Relaxed structures: CuSi2P3

In CuSi2P3, every Si atom was replaced by Ge or Pb. Each began in the structure of CuSi2P3, and the atoms and the lattice relaxed within its symmetry.

CuSi2P3 (Imm2), relaxed in vdW-DF2 (VASP):
{"group": "Imm2", "cell": {"a": 3.781, "b": 11.325, "c": 5.438}, "sites": [["Cu", "2a", 0, 0, 0.9994], ["P", "2b", 0, 0.5, 0.2473], ["P", "4d", 0, 0.168, 0.2543], ["Si", "4d", 0, 0.3364, 0.0118]]}

CuSi2P3 (Imm2), relaxed in AM05 (SIESTA):
{"group": "Imm2", "cell": {"a": 3.691, "b": 11.054, "c": 5.276}, "sites": [["Cu", "2a", 0, 0, 0.0001], ["P", "2b", 0, 0.5, 0.7439], ["P", "4d", 0, 0.1656, 0.7491], ["Si", "4d", 0, 0.3364, 0.9895]]}

CuGe2P3 (Imm2), relaxed in vdW-DF2 (VASP):
{"group": "Imm2", "cell": {"a": 3.946, "b": 11.757, "c": 5.589}, "sites": [["Cu", "2a", 0, 0, 0.9921], ["Ge", "4d", 0, 0.3367, 0.0129], ["P", "2b", 0, 0.5, 0.2692], ["P", "4d", 0, 0.1609, 0.2458]]}

CuGe2P3 (Imm2), relaxed in AM05 (SIESTA):
{"group": "Imm2", "cell": {"a": 3.808, "b": 11.352, "c": 5.381}, "sites": [["Cu", "2a", 0, 0, 0.9948], ["Ge", "4d", 0, 0.3373, 0.012], ["P", "2b", 0, 0.5, 0.2736], ["P", "4d", 0, 0.1601, 0.2433]]}

CuPb2P3 (Imm2), relaxed in PBEsol (VASP):
{"group": "Imm2", "cell": {"a": 4.098, "b": 12.336, "c": 5.722}, "sites": [["Cu", "2a", 0, 0, 0.9865], ["P", "2b", 0, 0.5, 0.3172], ["P", "4d", 0, 0.1472, 0.2224], ["Pb", "4d", 0, 0.3397, 0.0152]]}

CuPb2P3 (Imm2), relaxed in vdW-DF2 (VASP):
{"group": "Imm2", "cell": {"a": 4.283, "b": 12.987, "c": 6.017}, "sites": [["Cu", "2a", 0, 0, 0.9868], ["P", "2b", 0, 0.5, 0.3161], ["P", "4d", 0, 0.147, 0.223], ["Pb", "4d", 0, 0.3392, 0.015]]}

CuPb2P3 (Imm2), relaxed in AM05 (SIESTA):
{"group": "Imm2", "cell": {"a": 4.134, "b": 12.414, "c": 5.755}, "sites": [["Cu", "2a", 0, 0, 0.9862], ["P", "2b", 0, 0.5, 0.3176], ["P", "4d", 0, 0.1475, 0.2227], ["Pb", "4d", 0, 0.3401, 0.0148]]}

CuGe2P3 (Imm2), held on the lattice of CuSi2P3, relaxed in r2SCAN (VASP):
{"group": "Imm2", "cell": {"a": 3.678, "b": 11.021, "c": 5.268}, "sites": [["Cu", "2a", 0, 0, 0.002], ["Ge", "4d", 0, 0.3371, 0.9885], ["P", "2b", 0, 0.5, 0.7307], ["P", "4d", 0, 0.1611, 0.7557]]}

CuGe2P3 (Imm2), held on the lattice of CuSi2P3, relaxed in PBEsol (VASP):
{"group": "Imm2", "cell": {"a": 3.681, "b": 11.008, "c": 5.243}, "sites": [["Cu", "2a", 0, 0, 0.9966], ["Ge", "4d", 0, 0.3369, 0.0115], ["P", "2b", 0, 0.5, 0.2719], ["P", "4d", 0, 0.1603, 0.2436]]}

CuGe2P3 (Imm2), held on the lattice of CuSi2P3, relaxed in vdW-DF2 (VASP):
{"group": "Imm2", "cell": {"a": 3.782, "b": 11.323, "c": 5.436}, "sites": [["Cu", "2a", 0, 0, 0.9954], ["Ge", "4d", 0, 0.3368, 0.0121], ["P", "2b", 0, 0.5, 0.2689], ["P", "4d", 0, 0.1609, 0.2451]]}

CuGe2P3 (Imm2), held on the lattice of CuSi2P3, relaxed in AM05 (SIESTA):
{"group": "Imm2", "cell": {"a": 3.695, "b": 11.054, "c": 5.269}, "sites": [["Cu", "2a", 0, 0, 0.9961], ["Ge", "4d", 0, 0.3372, 0.0117], ["P", "2b", 0, 0.5, 0.2736], ["P", "4d", 0, 0.16, 0.2429]]}
